Relaxed structures: Mg2Cd3HgTe6

One point defect at a time was put into Mg2Cd3HgTe6: Te vacancy (site 2 of 3); Cd-on-Te antisite (site 2 of 3); Mg interstitial. The perfect cell has 24 atoms. Its lattice was held, and the atoms relaxed.

Mg2Cd3HgTe6 (P-4m2), relaxed in r2SCAN:
{"group": "P-4m2", "cell": {"a": 4.629, "c": 19.491}, "sites": [["Cd", "1a", 0, 0, 0], ["Cd", "2e", 0, 0, 0.3312], ["Hg", "1c", 0.5, 0.5, 0.5], ["Mg", "2f", 0.5, 0.5, 0.1655], ["Te", "2g", 0, 0.5, 0.2464], ["Te", "2g", 0, 0.5, 0.5848], ["Te", "2g", 0, 0.5, 0.9153]]}

Mg2Cd3HgTe6 (P-4m2), relaxed in PBEsol:
{"group": "P-4m2", "cell": {"a": 4.594, "c": 19.306}, "sites": [["Cd", "1a", 0, 0, 0], ["Cd", "2e", 0, 0, 0.3319], ["Hg", "1c", 0.5, 0.5, 0.5], ["Mg", "2f", 0.5, 0.5, 0.1659], ["Te", "2g", 0, 0.5, 0.2477], ["Te", "2g", 0, 0.5, 0.5844], ["Te", "2g", 0, 0.5, 0.9159]]}

A neutral Te vacancy (site 2 of 3) in Mg2Cd3HgTe6 (P-4m2), 24-atom cell, relaxed in r2SCAN:
23
Lattice="-4.629 4.629 0 -4.629 -4.629 0 4.629 0 19.4908" pbc="T T T"
Cd -9.124 -0.004 0.093
Cd -4.427 -0.004 0.182
Te -4.355 -2.36 1.843
Te -4.355 2.353 1.843
Mg -2.014 -2.397 3.464
Mg -2.014 2.389 3.464
Te -2.428 -0.004 4.87
Cd -5.485 -0.004 5.48
Cd -0.616 -0.004 7.005
Te -4.734 -2.073 7.864
Te -4.734 2.065 7.864
Hg -2.385 -2.327 9.577
Hg -2.385 2.32 9.577
Te -2.344 -0.004 11.293
Te 2.236 -0.004 11.298
Cd -4.67 -0.004 12.942
Cd -0.045 -0.004 13.002
Te 0.056 -2.334 14.681
Te 0.056 2.326 14.681
Mg -2.242 -2.302 16.301
Mg -2.242 2.295 16.301
Te 2.448 -0.004 17.918
Te -2.137 -0.004 17.969

A neutral Te vacancy (site 2 of 3) in Mg2Cd3HgTe6 (P-4m2), 24-atom cell, relaxed in PBEsol:
23
Lattice="-4.5938 4.5938 0 -4.5938 -4.5938 0 4.5938 0 19.3056" pbc="T T T"
Cd -9.062 -0.004 0.116
Cd -4.378 -0.004 0.214
Te -4.313 -2.345 1.843
Te -4.313 2.338 1.843
Mg -1.987 -2.449 3.484
Mg -1.987 2.441 3.484
Te -2.442 -0.004 4.818
Cd -5.399 -0.004 5.476
Cd -0.628 -0.004 6.913
Te -4.695 -2.049 7.762
Te -4.695 2.041 7.762
Hg -2.362 -2.3 9.463
Hg -2.362 2.293 9.463
Te -2.334 -0.004 11.161
Te 2.208 -0.004 11.154
Cd -4.651 -0.004 12.792
Cd -0.048 -0.004 12.856
Te 0.047 -2.318 14.507
Te 0.047 2.31 14.507
Mg -2.232 -2.277 16.149
Mg -2.232 2.269 16.149
Te -2.114 -0.004 17.835
Te 2.43 -0.004 17.764

A neutral Cd-on-Te antisite (site 2 of 3) in Mg2Cd3HgTe6 (P-4m2), 24-atom cell, relaxed in r2SCAN:
24
Lattice="-4.629 4.629 0 -4.629 -4.629 0 4.629 0 19.4908" pbc="T T T"
Te -4.629 -2.315 1.647
Te -4.629 2.315 1.647
Mg -2.315 -2.244 3.171
Mg -2.315 2.244 3.171
Te -2.315 0 4.787
Cd -6.944 0 4.989
Cd -4.588 0 6.426
Cd -0.041 0 6.426
Te -4.629 -2.315 8.071
Te -4.629 2.315 8.071
Hg -2.315 -2.351 9.751
Hg -2.315 2.351 9.751
Te -2.315 0 11.386
Te 2.315 0 11.47
Cd -4.602 0 13.041
Cd -0.027 0 13.041
Te 0 -2.315 14.71
Te 0 2.315 14.71
Mg -2.315 -2.322 16.251
Mg -2.315 2.322 16.251
Te -2.315 0 17.836
Te 2.314 0 17.853
Cd -4.623 0 19.461
Cd -0.006 0 19.461

A neutral Cd-on-Te antisite (site 2 of 3) in Mg2Cd3HgTe6 (P-4m2), 24-atom cell, relaxed in PBEsol:
24
Lattice="-4.5938 4.5938 0 -4.5938 -4.5938 0 4.5938 0 19.3056" pbc="T T T"
Te -4.594 -2.297 1.629
Te -4.594 2.297 1.629
Mg -2.297 -2.269 3.169
Mg -2.297 2.269 3.169
Te -2.297 0 4.739
Cd -6.891 0 4.989
Cd -4.529 0 6.37
Cd -0.065 0 6.37
Te -4.594 -2.297 7.989
Te -4.594 2.297 7.989
Hg -2.297 -2.321 9.651
Hg -2.297 2.321 9.651
Te -2.297 0 11.27
Te 2.297 0 11.334
Cd -4.576 0 12.901
Cd -0.018 0 12.901
Te 0 -2.297 14.541
Te 0 2.297 14.541
Mg -2.297 -2.297 16.094
Mg -2.297 2.297 16.094
Te -2.297 0 17.691
Te 2.297 0 17.687
Cd 0.005 0 19.287
Cd 4.589 0 19.287

A neutral Mg interstitial in Mg2Cd3HgTe6 (P-4m2), 24-atom cell, relaxed in r2SCAN:
25
Lattice="-4.629 4.629 0 -4.629 -4.629 0 4.629 0 19.4908" pbc="T T T"
Te -4.719 -2.413 1.592
Te -4.722 2.216 1.592
Mg -2.406 -2.415 3.14
Mg -2.406 2.189 3.134
Te -7.035 -0.118 4.639
Te -2.406 -0.112 4.727
Cd -4.698 -0.162 6.371
Cd -0.114 -0.163 6.371
Te -4.699 -2.467 8.108
Hg -7.036 -0.107 8.138
Te -4.746 2.162 8.108
Mg -2.408 2.265 9.722
Hg -2.409 -2.311 9.952
Te 2.221 -0.126 11.541
Te -2.408 0.04 11.452
Cd -4.709 -0.066 13.12
Cd -0.106 -0.066 13.12
Te -0.099 -2.382 14.744
Te -0.086 2.247 14.744
Mg -2.407 -2.409 16.296
Mg -2.407 2.246 16.283
Te -2.407 -0.08 17.818
Te 2.222 -0.086 17.848
Cd -0.107 -0.098 19.459
Cd -0.079 4.532 19.458

A neutral Mg interstitial in Mg2Cd3HgTe6 (P-4m2), 24-atom cell, relaxed in PBEsol:
25
Lattice="-4.5938 4.5938 0 -4.5938 -4.5938 0 4.5938 0 19.3056" pbc="T T T"
Te -4.683 -2.393 1.567
Te -4.686 2.201 1.567
Mg -2.388 -2.385 3.115
Mg -2.387 2.172 3.109
Te -6.981 -0.111 4.609
Te -2.388 -0.105 4.71
Cd -4.671 -0.136 6.316
Cd -0.104 -0.136 6.315
Te -4.668 -2.428 8.027
Te -4.706 2.166 8.028
Hg -6.982 -0.11 8.064
Mg -2.39 2.224 9.657
Hg -2.391 -2.307 9.823
Te 2.204 -0.118 11.424
Te -2.39 0.001 11.352
Cd -4.678 -0.074 12.988
Cd -0.102 -0.075 12.989
Te -0.097 -2.372 14.586
Te -0.088 2.222 14.586
Mg -2.389 -2.397 16.136
Mg -2.389 2.227 16.127
Te -2.388 -0.084 17.658
Te 2.206 -0.089 17.695
Cd -0.107 -0.095 19.275
Cd -0.075 4.498 19.274
